Relaxed structures: HfGaS

One point defect at a time was put into HfGaS: S vacancy; S-on-Ga antisite; S interstitial. The perfect cell has 48 atoms. Its lattice was held, and the atoms relaxed.

HfGaS (P4/nmm), relaxed in PBEsol:
{"group": "P4/nmm", "origin": 2, "cell": {"a": 3.531, "c": 8.148}, "sites": [["Ga", "2a", 0.25, 0.75, 0], ["Hf", "2c", 0.25, 0.25, 0.7159], ["S", "2c", 0.25, 0.25, 0.3841]]}

A neutral S vacancy in HfGaS (P4/nmm), 48-atom cell, relaxed in r2SCAN:
{"group": "I4mm", "cell": {"a": 10.068, "c": 16.463}, "sites": [["Ga", "8c", 0.1249, 0.1249, 0.3719], ["Ga", "8c", 0.125, 0.125, 0.8757], ["Ga", "16e", 0.1249, 0.3751, 0.8753], ["Hf", "2a", 0, 0, 0.0162], ["Hf", "2a", 0, 0, 0.5146], ["Hf", "4b", 0, 0.5, 0.0174], ["Hf", "8c", 0.2498, 0.2498, 0.0164], ["Hf", "8d", 0, 0.249, 0.7338], ["Hf", "8d", 0, 0.2545, 0.2331], ["S", "2a", 0, 0, 0.6833], ["S", "4b", 0, 0.5, 0.1844], ["S", "8c", 0.2486, 0.2486, 0.1837], ["S", "8d", 0, 0.2449, 0.0687], ["S", "8d", 0, 0.2499, 0.5658]]}

A neutral S vacancy in HfGaS (P4/nmm), 48-atom cell, relaxed in PBEsol:
{"group": "I4mm", "cell": {"a": 9.988, "c": 16.296}, "sites": [["Ga", "8c", 0.1249, 0.1249, 0.372], ["Ga", "8c", 0.1249, 0.1249, 0.876], ["Ga", "16e", 0.1249, 0.3751, 0.8751], ["Hf", "2a", 0, 0, 0.0185], ["Hf", "2a", 0, 0, 0.5155], ["Hf", "4b", 0, 0.5, 0.0182], ["Hf", "8c", 0.2498, 0.2498, 0.0171], ["Hf", "8d", 0, 0.249, 0.733], ["Hf", "8d", 0, 0.2541, 0.232], ["S", "2a", 0, 0, 0.6826], ["S", "4b", 0, 0.5, 0.1841], ["S", "8c", 0.2485, 0.2485, 0.1832], ["S", "8d", 0, 0.246, 0.0689], ["S", "8d", 0, 0.2497, 0.5665]]}

A neutral S-on-Ga antisite in HfGaS (P4/nmm), 48-atom cell, relaxed in r2SCAN:
{"group": "I-42m", "cell": {"a": 10.068, "c": 16.463}, "sites": [["Ga", "2b", 0, 0, 0.5], ["Ga", "4c", 0, 0.5, 0], ["Ga", "8f", 0, 0.252, 0], ["Ga", "8g", 0, 0.2492, 0.5], ["Ga", "8i", 0.249, 0.249, 0.9994], ["Hf", "8i", 0.1244, 0.1244, 0.3587], ["Hf", "8i", 0.1261, 0.1261, 0.861], ["Hf", "16j", 0.125, 0.3747, 0.1404], ["S", "2a", 0, 0, 0], ["S", "8i", 0.1239, 0.1239, 0.1894], ["S", "8i", 0.1256, 0.1256, 0.6921], ["S", "16j", 0.1252, 0.3747, 0.3087]]}

A neutral S-on-Ga antisite in HfGaS (P4/nmm), 48-atom cell, relaxed in PBEsol:
{"group": "I-42m", "cell": {"a": 9.988, "c": 16.296}, "sites": [["Ga", "2b", 0, 0, 0.5], ["Ga", "4c", 0, 0.5, 0], ["Ga", "8f", 0, 0.2516, 0], ["Ga", "8g", 0, 0.2493, 0.5], ["Ga", "8i", 0.2492, 0.2492, 0.9995], ["Hf", "8i", 0.1245, 0.1245, 0.3578], ["Hf", "8i", 0.1251, 0.1251, 0.8605], ["Hf", "16j", 0.125, 0.3748, 0.1412], ["S", "2a", 0, 0, 0], ["S", "8i", 0.1243, 0.1243, 0.1903], ["S", "8i", 0.1256, 0.1256, 0.693], ["S", "16j", 0.1251, 0.3745, 0.8081]]}

A neutral S interstitial in HfGaS (P4/nmm), 48-atom cell, relaxed in r2SCAN:
49
Lattice="-7.1192 7.1192 0 -7.1192 -7.1192 0 7.1192 0 8.2313" pbc="T T T"
Ga -7.083 2.231 1.018
Hf -5.301 -3.527 2.228
Hf -8.885 0.011 2.245
Hf -5.28 0.011 2.245
Hf -1.71 0.003 2.24
Hf 1.783 0.003 2.24
Hf -1.745 3.593 2.228
Hf -1.819 -3.523 2.38
Hf -5.227 3.596 2.38
S -7.083 -1.734 3.025
S -3.535 -5.336 3.07
S 0.036 -1.788 3.114
S -3.533 -1.725 3.078
S -3.512 1.783 3.07
S 0.036 1.803 3.065
S -3.513 5.394 3.078
S -7.083 1.719 3.312
S -5.258 -3.518 4.929
S -1.788 3.601 4.929
S -8.895 0.039 5.022
S -5.271 0.039 5.022
S -1.74 0.035 5.007
S 1.812 0.035 5.007
S -1.747 -3.522 5.059
S -5.3 3.597 5.059
Hf -7.083 -1.653 5.681
Hf -3.497 -5.306 5.82
Hf -3.549 1.813 5.82
Hf 0.036 1.843 5.786
Hf -3.512 -1.742 5.855
Hf 0.036 -1.745 5.851
Hf -7.083 1.811 5.934
Hf -3.534 5.377 5.855
S 0.036 3.817 7.423
Ga -1.943 1.743 8.019
Ga 2.016 1.743 8.019
Ga 0.036 0.01 8.076
Ga -1.729 -5.303 8.18
Ga -3.523 -3.509 8.189
Ga 0.036 -3.507 8.176
Ga -5.329 -1.826 8.186
Ga -1.751 -1.744 8.154
Ga 1.824 -1.744 8.154
Ga -7.083 -0.002 8.154
Ga -3.592 -0.028 8.151
Ga 3.664 -0.028 8.151
Ga -5.318 1.816 8.18
Ga -3.524 3.61 8.189
Ga -1.718 5.294 8.186

A neutral S interstitial in HfGaS (P4/nmm), 48-atom cell, relaxed in PBEsol:
49
Lattice="-7.0626 7.0626 0 -7.0626 -7.0626 0 7.0626 0 8.1482" pbc="T T T"
Ga -7.027 2.182 1.032
Hf -5.26 -3.494 2.216
Hf -8.811 0.023 2.232
Hf -5.242 0.023 2.232
Hf -1.698 0.003 2.232
Hf 1.77 0.003 2.232
Hf -1.73 3.568 2.216
Hf -1.803 -3.494 2.366
Hf -5.188 3.569 2.366
S -3.513 -5.291 3.046
S -7.027 -1.718 2.997
S -3.477 1.771 3.046
S 0.036 1.791 3.035
S 0.036 -1.772 3.091
S -3.512 -1.709 3.059
S -3.479 5.354 3.059
S -7.027 1.721 3.31
S -5.218 -3.488 4.873
S -1.729 0.034 4.944
S 1.802 0.034 4.944
S -1.772 3.574 4.873
S -1.729 -3.492 5.007
S -8.818 0.042 4.959
S -5.235 0.042 4.959
S -5.262 3.571 5.007
Hf -7.027 -1.653 5.624
Hf -3.464 -5.263 5.743
Hf -3.527 1.799 5.743
Hf 0.036 1.828 5.706
Hf -3.487 -1.729 5.782
Hf 0.036 -1.732 5.778
Hf -3.503 5.334 5.782
Hf -7.027 1.795 5.877
S 0.036 3.749 7.357
Ga -1.924 1.738 7.915
Ga 1.996 1.738 7.915
Ga 0.036 0.004 7.977
Ga -1.719 -5.264 8.103
Ga -3.49 -3.476 8.106
Ga 0.036 -3.48 8.096
Ga -1.737 -1.726 8.071
Ga 1.809 -1.726 8.071
Ga -7.027 -0.003 8.074
Ga -3.567 -0.032 8.068
Ga 3.639 -0.032 8.068
Ga -5.272 1.799 8.103
Ga -3.5 3.586 8.106
Ga -1.692 5.246 8.106
Ga 1.764 5.246 8.106
